Relaxed structures: KRhSe2

The amount of Ba in KRhSe2 was varied, by putting it in place of one K atom in cells of 28 and 16 atoms. In each cell the atoms and the lattice relaxed.

KRhSe2 (R-3m), relaxed in PBEsol (GPAW):
{"group": "R-3m", "cell": {"a": 3.852, "c": 20.823}, "sites": [["K", "3a", 0, 0, 0], ["Rh", "3b", 0, 0, 0.5], ["Se", "6c", 0, 0, 0.223]]}

Ba substituting for K in KRhSe2 (R-3m), 14.3% Ba, relaxed in r2SCAN (VASP):
{"group": "R-3", "cell": {"a": 10.31, "c": 20.951}, "sites": [["Ba", "3a", 0, 0, 0], ["K", "18f", 0.0425, 0.2293, 0.6671], ["Rh", "3b", 0, 0, 0.5], ["Rh", "18f", 0.0488, 0.238, 0.1651], ["Se", "6c", 0, 0, 0.2216], ["Se", "18f", 0.048, 0.2417, 0.8917], ["Se", "18f", 0.0486, 0.2389, 0.4432]]}

Ba substituting for K in KRhSe2 (R-3m), 14.3% Ba, relaxed in PBEsol (GPAW):
{"group": "R-3", "cell": {"a": 10.298, "c": 20.409}, "sites": [["Ba", "3a", 0, 0, 0], ["K", "18f", 0.0432, 0.2299, 0.6671], ["Rh", "3b", 0, 0, 0.5], ["Rh", "18f", 0.0485, 0.2377, 0.1647], ["Se", "6c", 0, 0, 0.2208], ["Se", "18f", 0.0482, 0.2422, 0.891], ["Se", "18f", 0.0491, 0.2391, 0.4438]]}

Ba substituting for K in KRhSe2 (R-3m), 25% Ba, relaxed in r2SCAN (VASP) (doubtful):
{"group": "R-3m", "cell": {"a": 7.862, "c": 20.693}, "sites": [["Ba", "3a", 0, 0, 0], ["K", "9e", 0, 0.5, 0], ["Rh", "3b", 0, 0, 0.5], ["Rh", "9d", 0, 0.5, 0.5], ["Se", "6c", 0, 0, 0.2243], ["Se", "18h", 0.0007, 0.5004, 0.2239]]}

Ba substituting for K in KRhSe2 (R-3m), 25% Ba, relaxed in PBEsol (GPAW):
{"group": "R-3m", "cell": {"a": 7.858, "c": 20.121}, "sites": [["Ba", "3a", 0, 0, 0], ["K", "9e", 0, 0.5, 0], ["Rh", "3b", 0, 0, 0.5], ["Rh", "9d", 0, 0.5, 0.5], ["Se", "6c", 0, 0, 0.2235], ["Se", "18h", 0.0012, 0.5006, 0.223]]}
